HgTlInPbBr4 (Cm)

This crystal was built from HgTl2PbBr4 (C2/m) by replacing 50% of the Tl by In in an ordered pattern.

Structure relaxed by r2SCAN in the program VASP. Also run on that structure: G0W0@HSE06 (VASP). Relaxed separately: PBEsol (GPAW).

Computing times, on virtual CPUs of a shared Intel Xeon server
Method | k-points | One run
r2SCAN (VASP) | 6×6×3 | not given
PBEsol (GPAW) | 6×6×3 | 4.8 min on 2 CPUs
MS2 (VASP) | 6×6×3 | not given
MS0 (VASP) | 6×6×3 | not given
HSE06 (VASP) | 3×3×2 | not given
DD-r2SCANH (VASP) | 3×3×2 | not given
G0W0@HSE06 (VASP) | 2×2×1 | not given
evGW0@r2SCAN (VASP) | 4×4×2 | not given
One run is the wall time to compute the 8-atom cell from scratch, at fixed geometry with those k-points, plus any analysis of its bands, orbitals and charges, which differs between methods. One run of DD-r2SCANH (VASP) leaves out the run for its permittivity.

The G0W0@HSE06 k-mesh misses a band edge, which was reached by a step of 0.49 eV along the r2SCAN bands. Spin-orbit coupling is left out of the properties listed below, though the crystal holds Hg, Pb and Tl. The formation energy's elemental references include the Br2 molecule.

The crystal is monoclinic (Cm). Its primitive cell in POSCAR format:
HgTlInPbBr4
1.0
-2.2594 -2.576 6.3678
2.2594 -2.576 6.3678
0 9.493 -0.0779
Br Hg In Tl Pb
4 1 1 1 1
Direct
0.1532 0.1532 0.3263
0.84 0.84 0.6737
0.3728 0.3728 0.0637
0.6257 0.6257 0.9361
0.5043 0.5043 0.5123
0.1905 0.1905 0.6888
0.8122 0.8122 0.2975
0.0013 0.0013 0.0017

Property | r2SCAN | G0W0@HSE06 | PBEsol
Band gap (eV) | 1.73 | 2.57 | 1.09
Formation energy (eV/atom) | −0.921 | n/a | −0.771
Volume per atom (Å³) | 34.03 | n/a | 31.63
Bulk modulus (GPa) | 17 | n/a | 20

In r2SCAN the gap is indirect; the valence edge is mainly Br p, Hg s and In s. In VASP, PBEsol gives a band gap of 1.19 eV (while in GPAW it gives 1.09 eV). The self-consistent evGW0@r2SCAN in the program VASP gives a band gap of 2.57 eV. The machine-learned potential SevenNet-l3i5 disagrees on the volume per atom, giving 39.48 Å³. Local-orbital LDA in the program SIESTA has no result, as it relaxes the crystal to another structure.

At 0 K, PBEsol in the program VASP finds no imaginary vibration at the zone centre.